Relaxed structures: ScGaO3

Films of ScGaO3 with (001) faces were cut to different thicknesses. Each has the bulk's composition, and bare surfaces. Indices refer to the conventional cell of the ordered crystal (Pnma). The in-plane lattice was held at the bulk's, and all atoms relaxed.

The (001) surface of ScGaO3 (Pnma), 5.0 Å film, relaxed in r2SCAN (VASP):
20
Lattice="5.3536 0 0 0 7.4884 0 0 0 17.37" pbc="T T F"
O 0.911 4.057 6.683
O 0.911 7.175 6.683
O 2.353 1.872 6.816
Sc 5.328 5.616 7.429
Ga 2.565 0.062 7.478
Sc 0.422 1.872 7.48
Ga 2.565 3.682 7.478
O 3.165 5.616 7.818
O 4.274 0.529 8.23
O 4.274 3.215 8.23
O 1.597 0.529 9.14
O 1.597 3.215 9.14
O 0.489 5.616 9.552
Ga 5.242 0.062 9.892
Sc 3.098 1.872 9.89
Ga 5.242 3.682 9.892
Sc 2.651 5.616 9.941
O 5.03 1.872 10.554
O 3.588 4.057 10.687
O 3.588 7.175 10.687

The (001) surface of ScGaO3 (Pnma), 5.0 Å film, relaxed in PBEsol (VASP):
20
Lattice="5.3383 0 0 0 7.4927 0 0 0 17.37" pbc="T T F"
O 0.903 4.065 6.701
O 0.903 7.175 6.701
O 2.33 1.873 6.808
Sc 5.322 5.62 7.447
Ga 2.557 0.062 7.474
Sc 0.433 1.873 7.525
Ga 2.557 3.684 7.474
O 3.18 5.62 7.824
O 4.254 0.547 8.23
O 4.254 3.199 8.23
O 1.585 0.547 9.14
O 1.585 3.199 9.14
O 0.511 5.62 9.546
Sc 3.102 1.873 9.845
Ga 5.226 0.062 9.896
Ga 5.226 3.684 9.896
Sc 2.653 5.62 9.922
O 4.999 1.873 10.562
O 3.572 4.065 10.669
O 3.572 7.175 10.669

The (001) surface of ScGaO3 (Pnma), 7.5 Å film, relaxed in r2SCAN (VASP):
30
Lattice="5.3536 0 0 0 7.4884 0 0 0 19.8717" pbc="T T F"
O 0.89 3.958 6.592
O 0.89 7.274 6.592
O 2.493 1.872 6.904
Sc 5.325 5.616 7.244
O 3.238 5.616 7.337
Sc 0.484 1.872 7.419
Ga 2.593 3.778 7.389
Ga 2.593 7.455 7.389
O 4.305 0.509 8.308
O 4.305 3.235 8.308
O 1.655 0.505 9.055
O 1.655 3.239 9.055
O 0.413 5.616 9.252
Sc 3.143 1.872 9.485
Ga 0 0 9.936
Ga 0 3.744 9.936
Sc 2.211 5.616 10.387
O 4.94 1.872 10.619
O 3.699 4.25 10.816
O 3.699 6.983 10.816
O 1.048 4.253 11.563
O 1.048 6.979 11.563
Ga 2.76 0.034 12.483
O 2.116 1.872 12.535
Ga 2.76 3.711 12.483
Sc 4.869 5.616 12.452
Sc 0.028 1.872 12.628
O 2.861 5.616 12.968
O 4.464 0.214 13.279
O 4.464 3.53 13.279

The (001) surface of ScGaO3 (Pnma), 7.5 Å film, relaxed in PBEsol (VASP):
30
Lattice="5.3383 0 0 0 7.4927 0 0 0 19.8717" pbc="T T F"
O 0.899 3.962 6.602
O 0.899 7.277 6.602
O 2.496 1.873 6.921
Sc 5.334 5.62 7.25
O 3.266 5.62 7.314
Ga 2.597 3.792 7.387
Ga 2.597 7.447 7.387
Sc 0.51 1.873 7.454
O 4.303 0.51 8.302
O 4.303 3.236 8.302
O 1.646 0.524 9.056
O 1.646 3.222 9.056
O 0.441 5.62 9.248
Sc 3.142 1.873 9.447
Ga 0 0 9.936
Ga 0 3.746 9.936
Sc 2.196 5.62 10.425
O 4.897 1.873 10.624
O 3.692 4.271 10.816
O 3.692 6.968 10.816
O 1.035 4.257 11.57
O 1.035 6.982 11.57
Sc 4.828 5.62 12.418
Ga 2.741 0.046 12.485
Ga 2.741 3.701 12.485
Sc 0.004 1.873 12.622
O 2.073 1.873 12.558
O 2.843 5.62 12.951
O 4.44 0.216 13.27
O 4.44 3.53 13.27

The (001) surface of ScGaO3 (Pnma), 10.0 Å film, relaxed in r2SCAN (VASP):
40
Lattice="5.3536 0 0 0 7.4884 0 0 0 22.3734" pbc="T T F"
O 0.837 3.953 6.617
O 0.837 7.279 6.617
O 2.404 1.872 6.816
Sc 0.389 1.872 7.345
Sc 5.262 5.616 7.253
Ga 2.56 0.023 7.421
Ga 2.56 3.721 7.421
O 3.15 5.616 7.512
O 4.276 0.54 8.335
O 4.276 3.204 8.335
O 1.71 0.441 9.105
O 1.71 3.303 9.105
O 0.361 5.616 9.222
Sc 3.078 1.872 9.758
Ga 5.351 0.034 9.9
Ga 5.351 3.71 9.9
Sc 2.258 5.616 10.143
O 5.043 1.872 10.621
O 3.739 4.316 10.872
O 3.739 6.917 10.872
O 1.062 4.316 11.501
O 1.062 6.917 11.501
O 2.366 1.872 11.753
Sc 4.935 5.616 12.231
Ga 2.674 0.034 12.473
Ga 2.674 3.71 12.473
Sc 0.401 1.872 12.615
O 3.037 5.616 13.152
O 4.387 0.441 13.268
O 4.387 3.303 13.268
O 1.599 0.54 14.039
O 1.599 3.204 14.039
O 0.473 5.616 14.861
Ga 5.237 0.023 14.953
Sc 3.065 1.872 15.029
Ga 5.237 3.721 14.953
Sc 2.585 5.616 15.12
O 5.081 1.872 15.558
O 3.514 3.953 15.756
O 3.514 7.279 15.756

The (001) surface of ScGaO3 (Pnma), 10.0 Å film, relaxed in PBEsol (VASP):
40
Lattice="5.3383 0 0 0 7.4927 0 0 0 22.3734" pbc="T T F"
O 0.833 3.953 6.641
O 0.833 7.286 6.641
O 2.391 1.873 6.815
Sc 5.26 5.62 7.259
Ga 2.559 0.019 7.426
Sc 0.413 1.873 7.389
Ga 2.559 3.728 7.426
O 3.169 5.62 7.5
O 4.259 0.553 8.344
O 4.259 3.194 8.344
O 1.7 0.458 9.111
O 1.7 3.288 9.111
O 0.372 5.62 9.219
Sc 3.066 1.873 9.755
Ga 5.33 0.04 9.9
Ga 5.33 3.707 9.9
Sc 2.234 5.62 10.168
O 5.012 1.873 10.635
O 3.722 4.328 10.872
O 3.722 6.911 10.872
O 1.053 4.328 11.502
O 1.053 6.911 11.502
O 2.342 1.873 11.738
Sc 4.903 5.62 12.205
Ga 2.661 0.04 12.473
Ga 2.661 3.707 12.473
Sc 0.397 1.873 12.618
O 3.041 5.62 13.154
O 4.369 0.458 13.263
O 4.369 3.288 13.263
O 1.59 0.553 14.029
O 1.59 3.194 14.029
Ga 5.228 0.019 14.947
Ga 5.228 3.728 14.947
O 0.499 5.62 14.873
Sc 3.082 1.873 14.985
Sc 2.59 5.62 15.114
O 5.06 1.873 15.558
O 3.502 3.953 15.732
O 3.502 7.286 15.732
